Relaxed structures: Sr2LaFe3O9

Biaxial strain was applied to Sr2LaFe3O9 in the (0001) plane. Positive strain is tensile. Indices refer to the conventional cell of the ordered crystal (P-3m1). On the cubic axes of the simpler crystal in which Sr and La aren't told apart, (0001) is of the type {111}. The atoms and the rest of the lattice relaxed, so that the only stress is the imposed one.

Sr2LaFe3O9 (P-3m1), -1% biaxial strain in the (0001) plane, spin-polarized, relaxed in r2SCAN (VASP):
{"group": "P-3m1", "cell": {"a": 5.395, "c": 6.705}, "sites": [["Fe", "1b", 0, 0, 0.5], ["Fe", "2d", "1/3", "2/3", 0.8316], ["La", "1a", 0, 0, 0], ["O", "3e", 0, 0.5, 0], ["O", "6i", 0.1644, 0.3289, 0.672], ["Sr", "2d", "1/3", "2/3", 0.3367]]}

Sr2LaFe3O9 (P-3m1), -1% biaxial strain in the (0001) plane, spin-polarized, relaxed in PBEsol (VASP):
{"group": "P-3m1", "cell": {"a": 5.319, "c": 6.62}, "sites": [["Fe", "1b", 0, 0, 0.5], ["Fe", "2d", "1/3", "2/3", 0.8314], ["La", "1a", 0, 0, 0], ["O", "3e", 0, 0.5, 0], ["O", "6i", 0.1645, 0.329, 0.6718], ["Sr", "2d", "1/3", "2/3", 0.3365]]}

Sr2LaFe3O9 (P-3m1), -0.5% biaxial strain in the (0001) plane, spin-polarized, relaxed in r2SCAN (VASP):
{"group": "P-3m1", "cell": {"a": 5.422, "c": 6.686}, "sites": [["Fe", "1b", 0, 0, 0.5], ["Fe", "2d", "1/3", "2/3", 0.8317], ["La", "1a", 0, 0, 0], ["O", "3e", 0, 0.5, 0], ["O", "6i", 0.1643, 0.3287, 0.6721], ["Sr", "2d", "1/3", "2/3", 0.3365]]}

Sr2LaFe3O9 (P-3m1), -0.5% biaxial strain in the (0001) plane, spin-polarized, relaxed in PBEsol (VASP):
{"group": "P-3m1", "cell": {"a": 5.346, "c": 6.597}, "sites": [["Fe", "1b", 0, 0, 0.5], ["Fe", "2d", "1/3", "2/3", 0.8315], ["La", "1a", 0, 0, 0], ["O", "3e", 0, 0.5, 0], ["O", "6i", 0.1644, 0.3288, 0.6719], ["Sr", "2d", "1/3", "2/3", 0.3364]]}

Sr2LaFe3O9 (P-3m1), +0.5% biaxial strain in the (0001) plane, spin-polarized, relaxed in r2SCAN (VASP):
{"group": "P-3m1", "cell": {"a": 5.476, "c": 6.65}, "sites": [["Fe", "1b", 0, 0, 0.5], ["Fe", "2d", "1/3", "2/3", 0.8319], ["La", "1a", 0, 0, 0], ["O", "3e", 0, 0.5, 0], ["O", "6i", 0.1641, 0.3283, 0.6724], ["Sr", "2d", "1/3", "2/3", 0.3362]]}

Sr2LaFe3O9 (P-3m1), +0.5% biaxial strain in the (0001) plane, spin-polarized, relaxed in PBEsol (VASP):
{"group": "P-3m1", "cell": {"a": 5.4, "c": 6.553}, "sites": [["Fe", "1b", 0, 0, 0.5], ["Fe", "2d", "1/3", "2/3", 0.8319], ["La", "1a", 0, 0, 0], ["O", "3e", 0, 0.5, 0], ["O", "6i", 0.1642, 0.3284, 0.672], ["Sr", "2d", "1/3", "2/3", 0.3363]]}

Sr2LaFe3O9 (P-3m1), +1% biaxial strain in the (0001) plane, spin-polarized, relaxed in r2SCAN (VASP):
{"group": "P-3m1", "cell": {"a": 5.504, "c": 6.633}, "sites": [["Fe", "1b", 0, 0, 0.5], ["Fe", "2d", "1/3", "2/3", 0.832], ["La", "1a", 0, 0, 0], ["O", "3e", 0, 0.5, 0], ["O", "6i", 0.164, 0.3281, 0.6725], ["Sr", "2d", "1/3", "2/3", 0.3361]]}

Sr2LaFe3O9 (P-3m1), +1% biaxial strain in the (0001) plane, spin-polarized, relaxed in PBEsol (VASP):
{"group": "P-3m1", "cell": {"a": 5.427, "c": 6.532}, "sites": [["Fe", "1b", 0, 0, 0.5], ["Fe", "2d", "1/3", "2/3", 0.832], ["La", "1a", 0, 0, 0], ["O", "3e", 0, 0.5, 0], ["O", "6i", 0.1641, 0.3282, 0.6721], ["Sr", "2d", "1/3", "2/3", 0.3363]]}

Sr2LaFe3O9 (P-3m1), +1% biaxial strain in the (0001) plane, other dimensions held, spin-polarized, relaxed in r2SCAN (VASP):
{"group": "P-3m1", "cell": {"a": 5.504, "c": 6.668}, "sites": [["Fe", "1b", 0, 0, 0.5], ["Fe", "2d", "1/3", "2/3", 0.8319], ["La", "1a", 0, 0, 0], ["O", "3e", 0, 0.5, 0], ["O", "6i", 0.164, 0.3281, 0.6726], ["Sr", "2d", "1/3", "2/3", 0.336]]}

Sr2LaFe3O9 (P-3m1), +1% biaxial strain in the (0001) plane, other dimensions held, spin-polarized, relaxed in PBEsol (VASP):
{"group": "P-3m1", "cell": {"a": 5.427, "c": 6.575}, "sites": [["Fe", "1b", 0, 0, 0.5], ["Fe", "2d", "1/3", "2/3", 0.8319], ["La", "1a", 0, 0, 0], ["O", "3e", 0, 0.5, 0], ["O", "6i", 0.1641, 0.3282, 0.6722], ["Sr", "2d", "1/3", "2/3", 0.3362]]}
